Relaxed structures: GaAlN2

One point defect at a time was put into GaAlN2: N vacancy (site 3 of 6); Al vacancy (site 3 of 3). The perfect cell has 24 atoms. Its lattice was held, and the atoms relaxed.

GaAlN2 (Cm), relaxed in PBEsol (VASP):
{"group": "Cm", "cell": {"a": 16.329, "b": 3.147, "c": 5.096, "beta": 90.0}, "sites": [["Al", "2a", 0.1118, 0, 0.998], ["Al", "2a", 0.2774, 0.5, 0.997], ["Al", "2a", 0.3885, 0.5, 0.4978], ["Ga", "2a", 0.0553, 0.5, 0.4997], ["Ga", "2a", 0.2232, 0, 0.4985], ["Ga", "2a", 0.4438, 0, 0.9988], ["N", "2a", 0.0578, 0.5, 0.8833], ["N", "2a", 0.1113, 0, 0.3699], ["N", "2a", 0.2224, 0, 0.8838], ["N", "2a", 0.2802, 0.5, 0.37], ["N", "2a", 0.3864, 0.5, 0.8702], ["N", "2a", 0.442, 0, 0.383]]}

A neutral N vacancy (site 3 of 6) in GaAlN2 (Cm), 24-atom cell, spin-polarized, relaxed in PBEsol (VASP):
23
Lattice="-0.0001 -3.1472 5.0962 0.0001 -3.1472 -5.0962 8.1647 1.5736 -0.0002" pbc="T T T"
N 1.864 -3.145 -4.429
Ga 4.514 -1.571 -2.654
Al 1.83 -3.143 -2.531
Ga 7.26 -3.142 -2.54
N 0.949 -4.721 -1.954
N 3.601 -3.145 -1.878
N 0.947 -1.574 -1.948
N 6.339 -1.573 -1.89
Ga 0.921 -4.724 0
Al 6.318 -4.722 0.014
Al 3.641 -3.144 0.015
Ga 0.916 -1.572 0.006
Al 6.324 -1.574 0.004
Al 3.646 -0.003 0.015
N 7.21 -3.149 0.598
N 4.537 -1.575 0.619
N 7.206 0.001 0.599
N 1.86 -3.151 0.667
Al 1.828 -3.151 2.564
Ga 7.258 -3.152 2.555
Ga 4.523 -1.573 2.586
N 3.6 -3.146 3.219
N 6.352 -1.573 3.22
